ScAl3B8 (P6/mmm)

ScAl3B8 was built from ScB2 (P6/mmm) by replacing 75% of the Sc by Al in an ordered pattern.

How was it computed?
VASP relaxed the cell in r2SCAN, with PBE PAW potentials (B, Al, Sc_sv), a 520 eV cutoff, Gaussian smearing of 0.1 eV. A copy was also relaxed with the machine-learned potential PET-OMAD-S.

Computing times, on virtual CPUs of a shared Intel Xeon server
Method | k-points | One run
r2SCAN (VASP) | 10×6×6 | 2.7 min on 1 CPU
SCAN (VASP) | 10×6×6 | 4.2 min on 1 CPU
PET-OMAD-S | n/a | under 1 s on 1 CPU
One run is the wall time to compute the 12-atom cell from scratch, at fixed geometry with those k-points, plus any analysis of its bands, orbitals and charges, which differs between methods.

r2SCAN: This metal's shear constants change too much with the k-mesh or smearing to give. The thermal expansion is from quasi-harmonic theory to first order, for the perfect crystal. Against 74 measured crystals, r2SCAN's mean coefficient was typically 10% off, and one time in ten 30% or more. PBEsol's was no worse, at 9% and 21%. The phonons were computed in supercells, with k-meshes of their own and a smearing of 0.3 eV. The learned potential's expansion is only a rough guide: typically 10% off PBEsol's, and at times a third or more. A metal's electrons add a small part, which the learned potential leaves out. The heat capacity is that of harmonic phonons and any free electrons at the static lattice, with the work of expansion. Against 65 measured crystals, the heat capacity in r2SCAN or PBEsol was typically 1.5% off, and one time in ten 5% or more.

What does the calculation predict?
Method | Formation energy (eV/atom) | Volume per atom (Å³) | Mean linear thermal expansion coefficient at 300 K (10⁻⁶/K) | Heat capacity at constant pressure at 300 K (J/(K·mol of atoms))
r2SCAN | −0.253 | 8.78 | 9.06 | 16.0
PET-OMAD-S | −0.274 | 8.75 | 9.76 | 16.0

It has no band gap in r2SCAN, and the states at the Fermi level are mainly B p and Sc d. RPA@r2SCAN in the program VASP has no result, as it didn't converge within the allowed steps.

What is known of its stability?
At 0 K, r2SCAN finds no imaginary vibration at the zone centre. Its r2SCAN energy of mixing from ScB2 and AlB2 in the P6/mmm structure is +10 meV/atom.

Where are the atoms?
data_ScAl3B8
_symmetry_space_group_name_H-M 'P6/mmm'
_symmetry_Int_Tables_number 191
_cell_length_a 6.052
_cell_length_b 6.052
_cell_length_c 3.32
_cell_angle_alpha 90
_cell_angle_beta 90
_cell_angle_gamma 120
loop_
_atom_site_label
_atom_site_fract_x
_atom_site_fract_y
_atom_site_fract_z
B1 0.1693 0.3385 0.5
B2 0.3333 0.6667 0.5
Al1 0 0.5 0
Sc1 0 0 0